Relaxed structures from a DFT study of S on O's site in ZrO2 (P21/c)

They can include metastable forms and reference structures, such as a clean host or a free molecule. Learned potentials proposed many of the starting structures, and made any amorphous part.

A periodic cell (O47SZr24, charge +3, net moment 1 μB), relaxed in HSE06:
72
Lattice="6.0144 -5.2253 -5.2696 6.0144 5.2253 -5.2696 3.4302 0 10.5104" pbc="T T T"
O 8.528 0.856 -7.089
Zr 10.199 -0.291 -6.797
Zr 7.345 2.361 -6.384
Zr 7.317 -2.826 -6.342
O 9.068 -1.803 -6.039
O 10.766 1.252 -5.325
O 11.42 -1.269 -5.188
O 6.203 3.919 -5.177
O 6.259 -1.308 -5.111
O 8.011 1.805 -4.398
O 8.087 -3.541 -4.322
Zr 9.912 -2.411 -4.184
Zr 9.694 2.856 -4.1
Zr 12.082 0.192 -3.771
Zr 6.902 0.201 -3.732
O 8.692 -0.784 -3.519
O 5.426 -3.959 -2.662
O 5.341 1.333 -2.747
O 10.507 1.333 -2.746
O 10.988 -1.359 -2.548
O 5.739 -1.344 -2.483
O 5.825 3.874 -2.541
S 8.272 -2.943 -2.246
O 12.875 0.92 -1.937
O 7.686 0.843 -1.804
O 2.478 0.877 -1.79
Zr 14.529 -0.256 -1.584
Zr 9.48 -0.104 -1.604
Zr 4.19 -0.165 -1.519
Zr 6.52 2.393 -1.125
Zr 6.102 -2.779 -0.985
O 8.154 -1.857 -1.016
O 8.218 3.583 -0.802
O 3.031 -1.722 -0.744
O 4.949 1.288 -0.134
O 10.117 1.278 -0.144
O 10.415 -1.293 0.074
O 5.312 -1.271 0.159
O 7.254 -3.623 0.553
O 7.292 1.715 0.755
O 12.452 1.656 0.781
Zr 8.991 -2.484 1.114
Zr 8.983 2.821 1.092
Zr 0.766 0.088 1.437
Zr 6.14 0.224 1.497
Zr 11.2 0.181 1.504
O 7.779 -1.002 1.761
O 12.907 -0.946 1.834
O 7.763 4.298 1.824
O 2.552 -0.778 1.974
O 9.626 -3.903 2.484
O 4.635 1.26 2.477
O 9.652 1.303 2.474
O 10.114 -1.391 2.743
O 10.094 3.854 2.733
O 4.961 -1.396 2.767
O 6.888 0.864 3.397
Zr 8.565 -0.243 3.717
Zr 3.576 -0.314 3.771
Zr 5.663 2.365 4.122
Zr 5.7 -2.868 4.172
O 7.372 -1.732 4.489
O 7.309 3.503 4.462
O 9.208 -3.994 5.136
O 4.042 1.243 5.099
O 9.209 1.23 5.114
O 4.576 -1.297 5.382
O 6.36 1.693 6.036
Zr 8.067 2.771 6.345
Zr 8.094 -2.396 6.366
Zr 5.202 0.187 6.803
O 6.884 -0.91 7.113

A periodic cell (O47SZr24, charge +2), relaxed in HSE06:
72
Lattice="6.0144 -5.2253 -5.2696 6.0144 5.2253 -5.2696 3.4302 0 10.5104" pbc="T T T"
O 8.584 0.938 -7.111
Zr 10.266 -0.213 -6.776
Zr 7.322 -2.799 -6.378
Zr 7.353 2.411 -6.401
O 9.034 -1.72 -6.085
O 10.857 1.345 -5.354
O 6.24 -1.258 -5.17
O 11.306 -1.333 -5.161
O 6.237 3.964 -5.195
O 8.043 -3.489 -4.413
O 8.05 1.813 -4.434
Zr 9.773 -2.424 -4.183
Zr 9.77 2.841 -4.156
Zr 6.91 0.24 -3.769
Zr 11.965 0.101 -3.74
O 8.641 -0.841 -3.492
O 5.518 -3.825 -2.755
O 10.459 1.313 -2.759
O 5.343 1.4 -2.768
O 5.756 -1.254 -2.561
O 10.946 -1.36 -2.547
O 5.877 3.95 -2.509
O 12.849 0.902 -1.964
O 7.617 0.811 -1.825
O 2.489 0.915 -1.837
Zr 9.362 -0.209 -1.569
Zr 14.544 -0.22 -1.627
Zr 4.186 -0.139 -1.548
Zr 6.317 -2.595 -1.134
Zr 6.51 2.395 -1.139
O 8.211 -1.824 -0.909
O 8.34 3.351 -0.932
O 3.03 -1.663 -0.761
S 7.452 -4.742 -0.527
O 10.112 1.243 -0.139
O 4.914 1.272 -0.133
O 10.549 -1.263 0.083
O 5.364 -1.242 0.09
O 7.329 -3.556 0.664
O 12.46 1.694 0.737
O 7.261 1.728 0.757
Zr 8.987 2.806 1.047
Zr 9.085 -2.332 1.066
Zr 0.838 0.16 1.403
Zr 6.094 0.248 1.477
Zr 11.249 0.239 1.508
O 7.791 -0.923 1.749
O 12.974 -0.863 1.833
O 7.734 4.263 1.809
O 2.607 -0.743 1.936
O 9.635 -3.848 2.441
O 4.495 1.306 2.503
O 9.667 1.345 2.467
O 5.031 -1.409 2.687
O 10.131 -1.318 2.711
O 10.104 3.897 2.694
O 6.83 0.881 3.378
Zr 3.652 -0.292 3.738
Zr 8.546 -0.21 3.691
Zr 5.669 -2.898 4.126
Zr 5.673 2.404 4.129
O 7.36 -1.722 4.421
O 7.339 3.536 4.447
O 9.19 -3.962 5.072
O 4.142 1.267 5.113
O 9.217 1.278 5.086
O 4.592 -1.288 5.348
O 6.413 1.742 6.038
Zr 8.104 -2.364 6.304
Zr 8.095 2.841 6.336
Zr 5.21 0.231 6.769
O 6.891 -0.887 7.073

A periodic cell (O47SZr24, charge +1, net moment 1 μB), relaxed in HSE06:
72
Lattice="6.0144 -5.2253 -5.2696 6.0144 5.2253 -5.2696 3.4302 0 10.5104" pbc="T T T"
O 8.554 0.897 -7.101
Zr 10.269 -0.206 -6.793
Zr 7.323 -2.797 -6.37
Zr 7.359 2.402 -6.394
O 9.05 -1.724 -6.086
O 10.815 1.345 -5.382
O 6.242 -1.261 -5.157
O 11.336 -1.29 -5.168
O 6.252 3.973 -5.181
O 8.064 -3.484 -4.403
O 8.048 1.803 -4.425
Zr 9.808 -2.398 -4.181
Zr 9.78 2.83 -4.152
Zr 6.91 0.227 -3.753
Zr 12.067 0.194 -3.812
O 8.645 -0.846 -3.485
O 5.451 -3.821 -2.769
O 10.482 1.314 -2.767
O 5.347 1.385 -2.765
O 10.966 -1.361 -2.556
O 5.76 -1.261 -2.543
O 5.852 3.904 -2.536
O 12.825 0.82 -1.889
O 7.62 0.795 -1.806
O 2.485 0.909 -1.826
Zr 9.397 -0.226 -1.572
Zr 14.561 -0.224 -1.612
Zr 4.193 -0.139 -1.546
Zr 6.316 -2.596 -1.071
Zr 6.533 2.395 -1.136
S 7.388 -4.803 -0.922
O 8.209 -1.816 -0.901
O 8.419 3.261 -0.941
O 3.043 -1.693 -0.794
O 10.12 1.221 -0.132
O 4.926 1.297 -0.137
O 10.532 -1.287 0.078
O 5.336 -1.202 0.101
O 12.436 1.709 0.765
O 7.236 1.788 0.795
O 7.133 -3.304 0.898
Zr 9.004 2.804 1.049
Zr 8.979 -2.381 1.067
Zr 0.864 0.179 1.443
Zr 11.225 0.207 1.503
Zr 6.096 0.261 1.493
O 7.837 -0.805 1.738
O 7.804 4.341 1.745
O 12.969 -0.861 1.804
O 2.639 -0.782 1.886
O 9.623 -3.864 2.46
O 4.492 1.312 2.51
O 9.662 1.346 2.476
O 5.051 -1.414 2.685
O 10.113 -1.339 2.716
O 10.122 3.885 2.702
O 6.799 0.858 3.421
Zr 3.657 -0.311 3.739
Zr 8.54 -0.206 3.695
Zr 5.677 -2.912 4.123
Zr 5.646 2.417 4.14
O 7.384 -1.764 4.393
O 7.371 3.484 4.412
O 9.206 -3.967 5.088
O 4.11 1.244 5.126
O 9.214 1.275 5.098
O 4.617 -1.293 5.352
O 6.393 1.759 6.056
Zr 8.098 -2.373 6.32
Zr 8.105 2.833 6.33
Zr 5.201 0.236 6.771
O 6.906 -0.861 7.056

A periodic cell (O47SZr24), relaxed in HSE06:
72
Lattice="6.0144 -5.2253 -5.2696 6.0144 5.2253 -5.2696 3.4302 0 10.5104" pbc="T T T"
O 8.548 0.873 -7.096
Zr 10.297 -0.202 -6.821
Zr 7.331 -2.805 -6.361
Zr 7.368 2.393 -6.388
O 9.062 -1.722 -6.086
O 10.833 1.337 -5.385
O 11.374 -1.262 -5.183
O 6.257 3.959 -5.181
O 6.244 -1.266 -5.148
O 8.084 -3.485 -4.414
O 8.063 1.781 -4.429
Zr 9.833 -2.381 -4.191
Zr 9.805 2.822 -4.154
Zr 12.112 0.249 -3.826
Zr 6.913 0.217 -3.745
O 8.64 -0.869 -3.463
O 5.355 -3.832 -2.792
O 5.345 1.335 -2.772
O 10.484 1.312 -2.762
O 10.973 -1.362 -2.557
O 5.777 3.809 -2.591
O 5.773 -1.289 -2.529
O 7.629 0.798 -1.8
O 12.809 0.778 -1.842
O 2.492 0.899 -1.822
Zr 9.414 -0.231 -1.564
Zr 14.568 -0.226 -1.59
Zr 4.205 -0.151 -1.545
S 7.374 -4.76 -1.254
Zr 6.537 2.403 -1.139
Zr 6.34 -2.605 -1.035
O 8.435 3.237 -0.93
O 8.201 -1.785 -0.85
O 3.061 -1.724 -0.822
O 10.114 1.216 -0.127
O 4.933 1.31 -0.144
O 10.532 -1.294 0.079
O 5.326 -1.179 0.116
O 12.41 1.727 0.773
O 7.22 1.819 0.819
O 7.074 -3.219 1.029
Zr 8.93 -2.394 1.091
Zr 9.006 2.806 1.05
Zr 0.892 0.175 1.48
Zr 11.219 0.197 1.505
Zr 6.091 0.264 1.506
O 7.86 -0.744 1.741
O 7.842 4.397 1.708
O 12.948 -0.863 1.774
O 2.677 -0.818 1.826
O 9.624 -3.873 2.481
O 4.491 1.32 2.51
O 9.66 1.35 2.487
O 5.057 -1.412 2.693
O 10.105 -1.35 2.725
O 10.127 3.879 2.708
O 6.786 0.844 3.447
Zr 3.627 -0.32 3.743
Zr 8.539 -0.206 3.701
Zr 5.675 -2.909 4.118
Zr 5.627 2.414 4.148
O 7.395 -1.785 4.375
O 7.381 3.452 4.389
O 9.209 -3.969 5.097
O 4.085 1.24 5.138
O 9.215 1.265 5.105
O 4.62 -1.292 5.359
O 6.377 1.757 6.062
Zr 8.091 -2.387 6.327
Zr 8.109 2.816 6.323
Zr 5.192 0.233 6.773
O 6.914 -0.854 7.048

A periodic cell (O47SZr24, charge -1, net moment 1 μB), relaxed in HSE06:
72
Lattice="6.0144 -5.2253 -5.2696 6.0144 5.2253 -5.2696 3.4302 0 10.5104" pbc="T T T"
O 8.56 0.904 -7.124
Zr 10.286 -0.22 -6.78
Zr 7.354 -2.85 -6.418
Zr 7.357 2.384 -6.391
O 9.046 -1.698 -6.049
O 10.797 1.281 -5.33
O 6.237 3.954 -5.171
O 6.264 -1.297 -5.129
O 11.388 -1.295 -5.142
O 8.227 -3.736 -4.775
O 8.085 1.734 -4.509
Zr 9.766 -2.46 -4.159
Zr 9.78 2.822 -4.138
Zr 12.042 0.197 -3.767
Zr 6.914 0.237 -3.745
O 8.616 -0.863 -3.455
O 5.32 -3.877 -2.766
O 10.506 1.331 -2.753
O 5.346 1.365 -2.783
O 10.944 -1.356 -2.516
O 5.746 -1.281 -2.494
O 5.822 3.893 -2.528
S 8.24 -3.535 -2.174
O 2.564 0.968 -1.988
O 12.851 0.879 -1.877
O 7.724 1.002 -1.928
Zr 14.557 -0.227 -1.572
Zr 4.199 -0.173 -1.539
Zr 9.358 -0.24 -1.538
Zr 6.492 2.408 -1.131
Zr 6.316 -2.752 -1.007
O 3.013 -1.677 -0.788
O 8.185 3.581 -0.757
O 8.003 -1.381 -0.569
O 4.966 1.288 -0.186
O 10.092 1.24 -0.14
O 10.518 -1.318 0.088
O 5.282 -1.241 0.165
O 7.328 1.67 0.725
O 7.231 -3.516 0.778
O 12.425 1.679 0.77
Zr 8.939 -2.371 1.065
Zr 8.981 2.832 1.091
Zr 0.88 0.235 1.499
Zr 6.159 0.2 1.476
Zr 11.219 0.197 1.509
O 12.92 -0.924 1.826
O 7.752 4.293 1.834
O 2.557 -0.953 1.934
O 7.752 -1.001 1.966
O 4.718 1.282 2.422
O 9.629 -3.886 2.471
O 9.661 1.335 2.48
O 10.121 -1.334 2.713
O 10.103 3.888 2.721
O 4.985 -1.391 2.761
O 6.926 0.91 3.401
Zr 3.499 -0.327 3.728
Zr 8.558 -0.25 3.75
Zr 5.664 2.367 4.106
Zr 5.657 -2.89 4.157
O 7.339 3.523 4.445
O 7.339 -1.724 4.501
O 9.204 -3.948 5.117
O 4.137 1.214 5.124
O 9.225 1.263 5.115
O 4.552 -1.331 5.378
O 6.438 1.698 5.986
Zr 8.105 2.837 6.332
Zr 8.102 -2.382 6.368
Zr 5.206 0.23 6.737
O 6.876 -0.917 7.081

A periodic cell (O47SZr24, charge -2), relaxed in HSE06:
72
Lattice="6.0144 -5.2253 -5.2696 6.0144 5.2253 -5.2696 3.4302 0 10.5104" pbc="T T T"
O 8.558 0.901 -7.113
Zr 10.341 -0.204 -6.779
Zr 7.369 -2.856 -6.41
Zr 7.356 2.387 -6.383
O 9.066 -1.704 -6.07
O 10.763 1.28 -5.299
O 6.231 3.961 -5.171
O 6.274 -1.29 -5.142
O 11.41 -1.32 -5.144
O 8.228 -3.718 -4.771
O 8.066 1.76 -4.492
Zr 9.777 -2.45 -4.179
Zr 9.79 2.827 -4.133
Zr 12.052 0.195 -3.787
Zr 6.917 0.235 -3.747
O 8.636 -0.83 -3.483
O 5.25 -3.857 -2.773
O 5.338 1.341 -2.784
O 10.505 1.337 -2.743
O 5.755 -1.292 -2.498
O 10.964 -1.345 -2.525
O 5.799 3.834 -2.546
S 8.296 -3.457 -2.214
O 2.563 0.947 -1.984
O 12.846 0.876 -1.87
O 7.719 0.978 -1.924
Zr 14.564 -0.217 -1.558
Zr 4.209 -0.193 -1.543
Zr 9.368 -0.247 -1.548
Zr 6.486 2.386 -1.126
Zr 6.325 -2.808 -1.013
O 3.016 -1.684 -0.79
O 8.187 3.512 -0.754
O 8.01 -1.382 -0.567
O 4.959 1.265 -0.181
O 10.089 1.233 -0.136
O 10.533 -1.312 0.081
O 5.291 -1.255 0.157
O 7.318 1.657 0.743
O 7.224 -3.479 0.803
O 12.408 1.701 0.771
Zr 8.949 -2.364 1.062
Zr 8.977 2.823 1.09
Zr 6.145 0.181 1.485
Zr 11.233 0.202 1.517
Zr 0.877 0.239 1.582
O 12.931 -0.908 1.805
O 7.772 4.315 1.818
O 2.551 -0.946 1.937
O 7.759 -0.99 1.966
O 4.726 1.292 2.424
O 9.631 -3.887 2.476
O 9.656 1.332 2.488
O 10.126 -1.338 2.706
O 10.106 3.888 2.725
O 4.968 -1.379 2.759
O 6.917 0.897 3.418
Zr 3.427 -0.302 3.728
Zr 8.563 -0.249 3.746
Zr 5.658 2.368 4.105
Zr 5.643 -2.879 4.154
O 7.346 3.509 4.426
O 7.338 -1.724 4.488
O 9.193 -3.934 5.122
O 4.121 1.23 5.133
O 9.219 1.26 5.116
O 4.538 -1.323 5.379
O 6.425 1.707 5.993
Zr 8.112 2.834 6.327
Zr 8.115 -2.383 6.358
Zr 5.201 0.224 6.735
O 6.879 -0.913 7.07

A periodic cell (O47SZr24, charge +6), relaxed in DD-RSH-CAM:
72
Lattice="6.0144 -5.2253 -5.2696 6.0144 5.2253 -5.2696 3.4302 0 10.5104" pbc="T T T"
O 8.543 0.895 -7.155
Zr 10.202 -0.234 -6.88
Zr 7.343 2.359 -6.369
O 9.04 -1.775 -6.04
O 11.487 -1.18 -5.288
O 10.775 1.296 -5.331
O 6.154 3.864 -5.177
O 6.281 -1.32 -5.146
O 7.982 1.802 -4.38
Zr 10.039 -2.15 -4.339
Zr 9.684 2.834 -4.116
Zr 12.166 0.243 -3.758
O 8.044 -3.328 -3.703
Zr 6.927 0.152 -3.735
O 8.79 -0.714 -3.584
O 5.363 1.286 -2.709
O 10.561 1.352 -2.725
O 5.53 -4.005 -2.622
O 11.082 -1.31 -2.617
O 5.8 3.81 -2.574
O 5.744 -1.381 -2.507
S 8.565 -3.497 -2.313
O 12.968 0.985 -1.986
O 7.67 0.697 -1.764
O 2.485 0.902 -1.758
Zr 9.527 -0.098 -1.676
Zr 14.557 -0.257 -1.565
O 8.312 -2.257 -1.53
Zr 4.162 -0.174 -1.523
Zr 6.52 2.29 -1.122
Zr 6.085 -2.755 -0.985
O 8.22 3.421 -0.798
O 2.999 -1.714 -0.713
O 10.175 1.221 -0.135
O 10.328 -1.364 0.008
O 4.902 1.309 -0.029
O 5.296 -1.271 0.124
O 7.286 -3.539 0.495
O 12.541 1.597 0.726
O 7.258 1.683 0.765
Zr 9.01 -2.554 1.12
Zr 8.958 2.751 1.142
Zr 0.753 -0.071 1.468
Zr 6.182 0.13 1.473
Zr 11.207 0.197 1.488
O 7.766 -0.99 1.669
O 12.878 -0.974 1.84
O 7.815 4.324 1.814
O 2.565 -0.777 1.971
O 9.656 -3.896 2.5
O 9.625 1.281 2.487
O 10.035 -1.367 2.706
O 4.053 1.604 2.678
O 4.942 -1.344 2.766
O 10.085 3.846 2.772
O 6.652 0.862 3.329
Zr 8.508 -0.198 3.719
Zr 3.533 -0.492 3.914
Zr 10.705 -2.761 4.043
Zr 5.735 -2.884 4.187
Zr 5.671 2.441 4.243
O 7.376 -1.691 4.502
O 7.288 3.527 4.494
O 9.171 1.205 5.112
O 9.412 -3.998 5.167
O 4.038 1.135 5.172
O 4.568 -1.402 5.446
O 6.347 1.683 6.055
Zr 8.129 -2.394 6.348
Zr 8.068 2.718 6.372
Zr 5.207 0.129 6.83
O 6.888 -0.939 7.14

A periodic cell (O47SZr24, charge +5, net moment 1 μB), relaxed in DD-RSH-CAM:
72
Lattice="6.0144 -5.2253 -5.2696 6.0144 5.2253 -5.2696 3.4302 0 10.5104" pbc="T T T"
O 8.616 0.957 -7.155
Zr 10.258 -0.21 -6.823
Zr 7.35 -2.782 -6.39
Zr 7.343 2.392 -6.405
O 9.052 -1.701 -6.073
O 10.814 1.381 -5.333
O 6.226 -1.266 -5.15
O 11.347 -1.203 -5.184
O 6.217 3.982 -5.207
O 8.04 1.803 -4.467
O 8.099 -3.52 -4.449
Zr 9.763 -2.377 -4.212
Zr 9.704 2.9 -4.189
Zr 6.901 0.231 -3.778
Zr 11.721 0.303 -3.699
O 8.621 -0.846 -3.45
O 5.315 1.355 -2.809
O 10.368 1.404 -2.708
O 5.691 -3.907 -2.626
O 10.92 -1.291 -2.553
O 5.712 -1.288 -2.545
O 5.849 3.884 -2.547
O 12.824 0.871 -2.019
O 2.479 0.94 -1.91
O 7.622 0.892 -1.828
Zr 4.146 -0.158 -1.583
Zr 14.581 -0.117 -1.558
Zr 9.306 -0.242 -1.54
Zr 6.36 2.339 -1.195
Zr 6.3 -2.593 -1.045
O 8.163 -1.845 -0.883
O 8.136 3.629 -0.814
O 2.947 -1.599 -0.725
O 4.923 1.305 -0.174
S 7.767 5.032 -0.168
O 10.104 1.255 -0.124
O 10.49 -1.287 0.076
O 5.323 -1.214 0.069
O 7.255 -3.69 0.612
O 12.482 1.647 0.709
O 7.3 1.804 0.736
Zr 9.007 -2.403 1.054
Zr 9.12 2.626 1.067
O 7.823 4.54 1.283
Zr 0.871 0.144 1.391
Zr 6.181 0.275 1.437
Zr 11.275 0.157 1.503
O 7.805 -0.914 1.736
O 12.976 -0.898 1.813
O 2.62 -0.726 2.025
O 9.606 -3.892 2.432
O 4.561 1.367 2.447
O 9.707 1.287 2.473
O 5.096 -1.386 2.644
O 10.109 -1.356 2.713
O 9.934 3.863 2.658
O 6.822 0.869 3.354
Zr 3.851 -0.184 3.589
Zr 8.541 -0.229 3.698
Zr 5.697 2.46 4.111
Zr 5.709 -2.878 4.161
O 7.367 3.558 4.327
O 7.362 -1.725 4.461
O 9.211 -3.954 5.096
O 4.147 1.269 5.076
O 9.225 1.275 5.064
O 4.537 -1.32 5.288
O 6.416 1.741 5.975
Zr 8.103 -2.359 6.324
Zr 8.105 2.814 6.292
Zr 5.206 0.244 6.734
O 6.827 -0.939 7.086

A periodic cell (O47SZr24, charge +4), relaxed in DD-RSH-CAM:
72
Lattice="6.0144 -5.2253 -5.2696 6.0144 5.2253 -5.2696 3.4302 0 10.5104" pbc="T T T"
O 8.502 0.846 -7.105
Zr 10.143 -0.3 -6.8
Zr 7.345 2.366 -6.388
O 9.023 -1.848 -5.958
O 10.734 1.265 -5.32
O 11.435 -1.227 -5.211
O 6.162 3.9 -5.17
O 6.28 -1.312 -5.142
O 8.002 1.82 -4.395
Zr 10.022 -2.305 -4.162
Zr 9.683 2.869 -4.109
Zr 12.115 0.242 -3.771
Zr 6.947 0.175 -3.746
O 8.071 -3.308 -3.579
O 8.776 -0.741 -3.534
O 5.373 1.314 -2.757
O 5.333 -3.98 -2.686
O 10.537 1.352 -2.736
O 11.041 -1.313 -2.559
O 5.733 -1.359 -2.517
O 5.785 3.862 -2.545
S 8.141 -3.475 -2.039
O 12.926 0.969 -1.968
O 7.68 0.784 -1.796
O 2.475 0.904 -1.774
Zr 14.529 -0.253 -1.588
Zr 9.496 -0.11 -1.646
Zr 4.183 -0.142 -1.536
O 8.281 -2.107 -1.284
Zr 6.538 2.363 -1.132
Zr 6.01 -2.771 -1.018
O 8.235 3.552 -0.827
O 3.033 -1.725 -0.748
O 10.147 1.277 -0.158
O 4.939 1.32 -0.134
O 10.368 -1.295 0.049
O 5.288 -1.226 0.146
O 7.229 -3.55 0.536
O 12.502 1.622 0.734
O 7.279 1.732 0.738
Zr 8.966 -2.478 1.086
Zr 8.979 2.818 1.085
Zr 0.698 -0.002 1.484
Zr 6.119 0.246 1.49
Zr 11.202 0.2 1.469
O 7.766 -0.967 1.708
O 7.783 4.323 1.819
O 12.855 -1.004 1.877
O 2.532 -0.734 1.941
O 9.663 1.319 2.446
O 9.63 -3.871 2.46
O 4.622 1.382 2.481
O 4.961 -1.368 2.746
O 10.071 -1.359 2.694
O 10.08 3.869 2.751
O 6.871 0.883 3.374
Zr 8.539 -0.205 3.697
Zr 3.599 -0.332 3.795
Zr 10.707 -2.748 4.034
Zr 5.664 2.38 4.136
Zr 5.711 -2.862 4.166
O 7.383 -1.709 4.486
O 7.291 3.534 4.478
O 4.094 1.217 5.138
O 9.219 1.226 5.093
O 9.406 -3.98 5.153
O 4.578 -1.317 5.403
O 6.385 1.661 6.017
Zr 8.103 -2.38 6.347
Zr 8.051 2.735 6.34
Zr 5.199 0.179 6.802
O 6.878 -0.917 7.122

A periodic cell (O47SZr24, charge +3, net moment 1 μB), relaxed in DD-RSH-CAM:
72
Lattice="6.0144 -5.2253 -5.2696 6.0144 5.2253 -5.2696 3.4302 0 10.5104" pbc="T T T"
O 8.548 0.882 -7.117
Zr 10.195 -0.293 -6.798
Zr 7.351 2.361 -6.389
Zr 7.326 -2.825 -6.34
O 9.051 -1.78 -6.014
O 10.773 1.256 -5.333
O 11.406 -1.266 -5.181
O 6.187 3.915 -5.168
O 6.243 -1.31 -5.099
O 8.035 1.776 -4.429
O 8.1 -3.56 -4.345
Zr 9.904 -2.421 -4.183
Zr 9.692 2.858 -4.102
Zr 12.086 0.188 -3.773
Zr 6.903 0.21 -3.736
O 8.666 -0.816 -3.479
O 5.355 1.332 -2.759
O 10.518 1.32 -2.754
O 5.436 -3.963 -2.669
O 10.97 -1.359 -2.538
O 5.716 -1.343 -2.473
O 5.811 3.879 -2.534
S 8.278 -2.917 -2.231
O 12.891 0.941 -1.96
O 2.496 0.906 -1.823
O 7.701 0.873 -1.831
Zr 14.525 -0.257 -1.582
Zr 9.486 -0.092 -1.604
Zr 4.183 -0.166 -1.519
Zr 6.52 2.396 -1.125
Zr 6.099 -2.779 -0.986
O 8.161 -1.859 -1.014
O 8.207 3.591 -0.779
O 3.013 -1.692 -0.717
O 10.138 1.282 -0.151
O 4.958 1.288 -0.143
O 10.395 -1.292 0.089
O 5.305 -1.273 0.166
O 7.256 -3.629 0.545
O 7.305 1.694 0.731
O 12.47 1.634 0.754
Zr 8.987 -2.487 1.124
Zr 8.977 2.822 1.094
Zr 0.774 0.092 1.428
Zr 6.148 0.227 1.494
Zr 11.206 0.184 1.503
O 7.771 -1.016 1.78
O 7.748 4.278 1.845
O 12.888 -0.972 1.859
O 2.541 -0.799 1.993
O 9.638 -3.908 2.469
O 4.651 1.26 2.471
O 9.669 1.302 2.462
O 10.077 3.857 2.743
O 4.943 -1.404 2.778
O 10.099 -1.39 2.759
O 6.907 0.887 3.369
Zr 8.562 -0.241 3.72
Zr 3.57 -0.322 3.778
Zr 5.67 2.361 4.118
Zr 5.708 -2.869 4.169
O 7.357 -1.707 4.512
O 7.293 3.525 4.484
O 9.228 -3.993 5.122
O 4.058 1.246 5.09
O 9.23 1.232 5.1
O 4.557 -1.297 5.393
O 6.382 1.666 6.006
Zr 8.061 2.776 6.345
Zr 8.087 -2.392 6.366
Zr 5.207 0.19 6.796
O 6.863 -0.936 7.138

A periodic cell (O47SZr24, charge +2), relaxed in DD-RSH-CAM:
72
Lattice="6.0144 -5.2253 -5.2696 6.0144 5.2253 -5.2696 3.4302 0 10.5104" pbc="T T T"
O 8.602 0.963 -7.14
Zr 10.257 -0.216 -6.776
Zr 7.324 -2.802 -6.382
Zr 7.36 2.408 -6.403
O 9.017 -1.695 -6.058
O 10.865 1.357 -5.365
O 6.223 -1.264 -5.154
O 11.29 -1.327 -5.154
O 6.22 3.957 -5.182
O 8.074 1.783 -4.464
O 8.067 -3.518 -4.448
Zr 9.769 -2.422 -4.186
Zr 9.769 2.842 -4.155
Zr 6.915 0.244 -3.771
Zr 11.965 0.098 -3.735
O 8.62 -0.876 -3.46
O 5.545 -3.82 -2.767
O 10.469 1.304 -2.767
O 5.36 1.401 -2.783
O 10.935 -1.36 -2.538
O 5.739 -1.243 -2.548
O 5.86 3.956 -2.496
O 12.861 0.921 -1.983
O 7.637 0.84 -1.858
O 2.51 0.947 -1.871
Zr 9.359 -0.211 -1.567
Zr 14.538 -0.222 -1.622
Zr 4.176 -0.141 -1.546
Zr 6.312 -2.579 -1.131
Zr 6.517 2.39 -1.142
O 8.189 -1.789 -0.875
O 8.333 3.355 -0.906
O 3.011 -1.636 -0.734
S 7.473 -4.72 -0.54
O 10.131 1.243 -0.148
O 4.929 1.275 -0.146
O 10.537 -1.269 0.093
O 5.35 -1.241 0.102
O 7.338 -3.569 0.651
O 7.273 1.704 0.735
O 12.477 1.667 0.71
Zr 8.981 2.804 1.049
Zr 9.078 -2.324 1.069
Zr 0.843 0.159 1.393
Zr 6.096 0.249 1.482
Zr 11.255 0.24 1.505
O 7.779 -0.939 1.779
O 7.723 4.249 1.827
O 12.956 -0.891 1.859
O 2.591 -0.761 1.958
O 9.649 -3.849 2.426
O 4.507 1.303 2.492
O 9.686 1.344 2.456
O 5.017 -1.416 2.697
O 10.112 -1.317 2.723
O 10.087 3.902 2.708
O 6.849 0.907 3.353
Zr 3.652 -0.305 3.737
Zr 8.538 -0.211 3.695
Zr 5.671 -2.898 4.125
Zr 5.68 2.397 4.126
O 7.344 -1.701 4.448
O 7.323 3.558 4.468
O 9.209 -3.962 5.059
O 4.16 1.265 5.097
O 9.236 1.278 5.072
O 4.572 -1.286 5.36
O 6.433 1.714 6.008
Zr 8.094 -2.361 6.311
Zr 8.088 2.842 6.336
Zr 5.212 0.233 6.762
O 6.872 -0.908 7.098

A periodic cell (O47SZr24, charge +1, net moment 1 μB), relaxed in DD-RSH-CAM:
72
Lattice="6.0144 -5.2253 -5.2696 6.0144 5.2253 -5.2696 3.4302 0 10.5104" pbc="T T T"
O 8.575 0.926 -7.129
Zr 10.263 -0.207 -6.79
Zr 7.328 -2.801 -6.371
Zr 7.367 2.4 -6.397
O 9.034 -1.699 -6.058
O 10.823 1.359 -5.393
O 11.319 -1.288 -5.158
O 6.235 3.967 -5.169
O 6.227 -1.266 -5.143
O 8.068 1.776 -4.455
O 8.083 -3.512 -4.43
Zr 9.802 -2.397 -4.181
Zr 9.774 2.833 -4.15
Zr 6.915 0.232 -3.756
Zr 12.064 0.187 -3.81
O 8.625 -0.879 -3.457
O 5.473 -3.818 -2.786
O 10.495 1.304 -2.779
O 5.361 1.382 -2.781
O 10.95 -1.364 -2.546
O 5.745 -1.249 -2.532
O 5.829 3.903 -2.531
O 12.842 0.85 -1.918
O 2.506 0.94 -1.858
O 7.642 0.828 -1.843
Zr 9.394 -0.227 -1.572
Zr 14.554 -0.226 -1.61
Zr 4.184 -0.14 -1.544
Zr 6.314 -2.579 -1.072
Zr 6.54 2.389 -1.141
S 7.404 -4.77 -0.921
O 8.188 -1.767 -0.86
O 8.409 3.27 -0.911
O 3.025 -1.665 -0.767
O 4.94 1.3 -0.151
O 10.141 1.22 -0.143
O 10.524 -1.292 0.09
O 5.325 -1.205 0.114
O 12.455 1.683 0.736
O 7.25 1.753 0.769
O 7.151 -3.332 0.871
Zr 8.996 2.801 1.05
Zr 8.987 -2.366 1.07
Zr 0.865 0.175 1.433
Zr 11.235 0.211 1.502
Zr 6.096 0.261 1.498
O 12.95 -0.889 1.833
O 7.815 -0.841 1.774
O 7.785 4.314 1.768
O 2.62 -0.802 1.908
O 9.637 -3.865 2.443
O 4.503 1.305 2.499
O 9.68 1.341 2.464
O 5.033 -1.416 2.7
O 10.1 -1.336 2.73
O 10.104 3.889 2.715
O 6.823 0.888 3.393
Zr 3.648 -0.32 3.742
Zr 8.535 -0.209 3.698
Zr 5.68 -2.912 4.121
Zr 5.656 2.41 4.137
O 7.366 -1.738 4.424
O 7.353 3.513 4.438
O 9.223 -3.966 5.072
O 4.135 1.245 5.111
O 9.232 1.275 5.082
O 4.596 -1.291 5.364
O 6.414 1.731 6.027
Zr 8.089 -2.371 6.326
Zr 8.098 2.835 6.332
Zr 5.206 0.239 6.766
O 6.886 -0.886 7.083
